Relaxed structures: Al2Ga2P3As

In Al2Ga2P3As, every P atom was replaced by N or Sb. Each began in the structure of Al2Ga2P3As, and the atoms and the lattice relaxed within its symmetry.

Al2Ga2P3As (P3m1), relaxed in r2SCAN (our DFT code):
{"group": "P3m1", "cell": {"a": 3.888, "c": 12.82}, "sites": [["Al", "1b", "1/3", "2/3", 0.9946], ["Al", "1c", "2/3", "1/3", 0.2554], ["As", "1b", "1/3", "2/3", 0.1863], ["Ga", "1b", "1/3", "2/3", 0.5025], ["Ga", "1c", "2/3", "1/3", 0.7487], ["P", "1b", "1/3", "2/3", 0.6875], ["P", "1c", "2/3", "1/3", 0.4409], ["P", "1c", "2/3", "1/3", 0.934]]}

Al2Ga2P3As (P3m1), relaxed in LDA (VASP):
{"group": "P3m1", "cell": {"a": 3.855, "c": 12.718}, "sites": [["Al", "1b", "1/3", "2/3", 0.994], ["Al", "1c", "2/3", "1/3", 0.2562], ["As", "1b", "1/3", "2/3", 0.186], ["Ga", "1b", "1/3", "2/3", 0.5029], ["Ga", "1c", "2/3", "1/3", 0.7483], ["P", "1b", "1/3", "2/3", 0.6876], ["P", "1c", "2/3", "1/3", 0.4419], ["P", "1c", "2/3", "1/3", 0.9331]]}

Al2Ga2P3As (P3m1), relaxed in SCAN+rVV10 (VASP):
{"group": "P3m1", "cell": {"a": 3.875, "c": 12.796}, "sites": [["Al", "1b", "1/3", "2/3", 0.9945], ["Al", "1c", "2/3", "1/3", 0.2556], ["As", "1b", "1/3", "2/3", 0.1862], ["Ga", "1b", "1/3", "2/3", 0.502], ["Ga", "1c", "2/3", "1/3", 0.7493], ["P", "1b", "1/3", "2/3", 0.6874], ["P", "1c", "2/3", "1/3", 0.4406], ["P", "1c", "2/3", "1/3", 0.9345]]}

Al2Ga2N3As (P3m1), relaxed in r2SCAN (our DFT code):
{"group": "P3m1", "cell": {"a": 3.33, "c": 11.196}, "sites": [["Al", "1b", "1/3", "2/3", 0.9602], ["Al", "1c", "2/3", "1/3", 0.2924], ["As", "1b", "1/3", "2/3", 0.1792], ["Ga", "1b", "1/3", "2/3", 0.5133], ["Ga", "1c", "2/3", "1/3", 0.7398], ["N", "1b", "1/3", "2/3", 0.6887], ["N", "1c", "2/3", "1/3", 0.4603], ["N", "1c", "2/3", "1/3", 0.9162]]}

Al2Ga2N3As (P3m1), relaxed in PBEsol (Quantum ESPRESSO):
{"group": "P3m1", "cell": {"a": 3.302, "c": 11.339}, "sites": [["Al", "1b", "1/3", "2/3", 0.9579], ["Al", "1c", "2/3", "1/3", 0.296], ["As", "1b", "1/3", "2/3", 0.1765], ["Ga", "1b", "1/3", "2/3", 0.5148], ["Ga", "1c", "2/3", "1/3", 0.7397], ["N", "1b", "1/3", "2/3", 0.6885], ["N", "1c", "2/3", "1/3", 0.4619], ["N", "1c", "2/3", "1/3", 0.9147]]}

Al2Ga2N3As (P3m1), relaxed in LDA (VASP):
{"group": "P3m1", "cell": {"a": 3.274, "c": 11.26}, "sites": [["Al", "1b", "1/3", "2/3", 0.9579], ["Al", "1c", "2/3", "1/3", 0.2963], ["As", "1b", "1/3", "2/3", 0.1761], ["Ga", "1b", "1/3", "2/3", 0.5151], ["Ga", "1c", "2/3", "1/3", 0.7396], ["N", "1b", "1/3", "2/3", 0.6884], ["N", "1c", "2/3", "1/3", 0.4625], ["N", "1c", "2/3", "1/3", 0.914]]}

Al2Ga2Sb3As (P3m1), relaxed in r2SCAN (our DFT code):
{"group": "P3m1", "cell": {"a": 4.253, "c": 14.011}, "sites": [["Al", "1b", "1/3", "2/3", 0.0109], ["Al", "1c", "2/3", "1/3", 0.2396], ["As", "1b", "1/3", "2/3", 0.1879], ["Ga", "1b", "1/3", "2/3", 0.4977], ["Ga", "1c", "2/3", "1/3", 0.7531], ["Sb", "1b", "1/3", "2/3", 0.6872], ["Sb", "1c", "2/3", "1/3", 0.4311], ["Sb", "1c", "2/3", "1/3", 0.9425]]}

Al2Ga2Sb3As (P3m1), relaxed in PBEsol (Quantum ESPRESSO):
{"group": "P3m1", "cell": {"a": 4.241, "c": 13.949}, "sites": [["Al", "1b", "1/3", "2/3", 0.011], ["Al", "1c", "2/3", "1/3", 0.2392], ["As", "1b", "1/3", "2/3", 0.1885], ["Ga", "1b", "1/3", "2/3", 0.4976], ["Ga", "1c", "2/3", "1/3", 0.7532], ["Sb", "1b", "1/3", "2/3", 0.6871], ["Sb", "1c", "2/3", "1/3", 0.4309], ["Sb", "1c", "2/3", "1/3", 0.9426]]}

Al2Ga2Sb3As (P3m1), relaxed in LDA (VASP):
{"group": "P3m1", "cell": {"a": 4.214, "c": 13.867}, "sites": [["Al", "1b", "1/3", "2/3", 0.011], ["Al", "1c", "2/3", "1/3", 0.2393], ["As", "1b", "1/3", "2/3", 0.1885], ["Ga", "1b", "1/3", "2/3", 0.4979], ["Ga", "1c", "2/3", "1/3", 0.7528], ["Sb", "1b", "1/3", "2/3", 0.6871], ["Sb", "1c", "2/3", "1/3", 0.4315], ["Sb", "1c", "2/3", "1/3", 0.9418]]}
